Crystal record: La6As3PSe2 (C2/m)

The starting structure is a calculated one from the Alexandria database (agm004605487).

How was it computed?
The geometry is from r2SCAN (500 eV cutoff) under symmetry constraints. Values from the hybrid HSE06 and PBEsol follow a separate relaxation.

Computing times, on virtual CPUs of a shared AMD EPYC server
Method | k-points | One run
r2SCAN | 8×4×8 | 2.1 min on 2 CPUs
PBEsol | 8×4×8 | 2.5 min on 1 CPU
r2SCAN+SOC | 8×4×8 | 2.5 min on 12 CPUs
HSE06 | 8×4×8 | 2.1 min on 16 CPUs
One run is the wall time to compute the 12-atom cell from scratch, at fixed geometry with those k-points, plus any analysis of its bands, orbitals and charges, which differs between methods.

The formation energy's elemental references include orthorhombic P. HSE06 tends to make a metal's bands too wide and its moments too large, so a GGA is often nearer to measurement. The density of states is a broadened average over interpolated bands, and can be 20% or more from the value at the Fermi level itself.

What does the calculation predict?
Formation energy (eV/atom): r2SCAN gives −2.036, HSE06 gives −2.003, PBEsol gives −1.754
Volume per atom (Å³): r2SCAN gives 29.03, HSE06 gives 28.70, PBEsol gives 27.82
Bulk modulus (GPa): r2SCAN gives 72, PBEsol gives 75
Density of states within 0.4 eV of E_F (states/eV per atom): r2SCAN gives 0.32, HSE06 gives 0.26, PBEsol gives 0.32
Shear modulus (GPa): r2SCAN gives 43, PBEsol gives 42
Debye temperature from elasticity (K): r2SCAN gives 288, PBEsol gives 286

It has no band gap in r2SCAN. It has none in HSE06 either.

What is known of its stability?
At 0 K, PBEsol finds no imaginary vibration at the zone centre.

Where are the atoms?
The crystal is monoclinic (C2/m). Its primitive cell in extended XYZ format, in Å:
12
Lattice="0 4.3445 0 -1.9834 0 8.4711 9.4648 -2.1722 -0.0009" pbc="T T T"
P -0.992 0 4.236
As 0 0 0
As 4.961 0 5.649
As 2.52 2.172 2.821
Se 5.969 0 1.396
Se 1.512 2.172 7.074
La 2.922 0 0.754
La 4.559 2.172 7.717
La 1.966 0 4.88
La 5.516 2.172 3.59
La 7.958 0 6.296
La -0.477 2.172 2.175